Relaxed structures: AlB3N3Sb

In AlB3N3Sb, every Al atom was replaced by Ga or In. Each began in the structure of AlB3N3Sb, and the atoms and the lattice relaxed within its symmetry.

AlB3N3Sb (Pmm2), unstable to distortion according to a learned potential, relaxed in PBE+D3(BJ) (VASP):
{"group": "Pmm2", "cell": {"a": 2.627, "b": 6.698, "c": 8.24}, "sites": [["Al", "1c", 0.5, 0, 0.7431], ["B", "1a", 0, 0, 0.051], ["B", "1b", 0, 0.5, 0.1064], ["B", "1d", 0.5, 0.5, 0.6753], ["N", "1b", 0, 0.5, 0.6776], ["N", "1c", 0.5, 0, 0.9734], ["N", "1d", 0.5, 0.5, 0.1041], ["Sb", "1a", 0, 0, 0.3358]]}

AlB3N3Sb (Pmm2), unstable to distortion according to a learned potential, relaxed in vdW-DF-C09 (SIESTA):
{"group": "Pmm2", "cell": {"a": 2.66, "b": 6.363, "c": 8.206}, "sites": [["Al", "1c", 0.5, 0, 0.727], ["B", "1a", 0, 0, 0.0388], ["B", "1b", 0, 0.5, 0.1065], ["B", "1d", 0.5, 0.5, 0.7036], ["N", "1b", 0, 0.5, 0.7037], ["N", "1c", 0.5, 0, 0.9601], ["N", "1d", 0.5, 0.5, 0.1029], ["Sb", "1a", 0, 0, 0.3241]]}

GaB3N3Sb (Pmm2), unstable to distortion according to a learned potential, relaxed in PBE+D3(BJ) (VASP):
{"group": "Pmm2", "cell": {"a": 2.625, "b": 6.646, "c": 8.353}, "sites": [["B", "1a", 0, 0, 0.0539], ["B", "1b", 0, 0.5, 0.1026], ["B", "1d", 0.5, 0.5, 0.6755], ["Ga", "1c", 0.5, 0, 0.7407], ["N", "1b", 0, 0.5, 0.6778], ["N", "1c", 0.5, 0, 0.9802], ["N", "1d", 0.5, 0.5, 0.1004], ["Sb", "1a", 0, 0, 0.3356]]}

GaB3N3Sb (Pmm2), unstable to distortion according to a learned potential, relaxed in vdW-DF-C09 (SIESTA):
{"group": "Pmm2", "cell": {"a": 2.658, "b": 6.339, "c": 8.38}, "sites": [["B", "1a", 0, 0, 0.0364], ["B", "1b", 0, 0.5, 0.1046], ["B", "1d", 0.5, 0.5, 0.7111], ["Ga", "1c", 0.5, 0, 0.7231], ["N", "1b", 0, 0.5, 0.711], ["N", "1c", 0.5, 0, 0.9619], ["N", "1d", 0.5, 0.5, 0.1013], ["Sb", "1a", 0, 0, 0.3173]]}

InB3N3Sb (Pmm2), unstable to distortion according to a learned potential, relaxed in vdW-DF-C09 (SIESTA):
{"group": "Pmm2", "cell": {"a": 2.673, "b": 6.429, "c": 8.714}, "sites": [["B", "1a", 0, 0, 0.0258], ["B", "1b", 0, 0.5, 0.106], ["B", "1d", 0.5, 0.5, 0.7416], ["In", "1c", 0.5, 0, 0.6988], ["N", "1b", 0, 0.5, 0.7365], ["N", "1c", 0.5, 0, 0.9576], ["N", "1d", 0.5, 0.5, 0.1026], ["Sb", "1a", 0, 0, 0.2977]]}
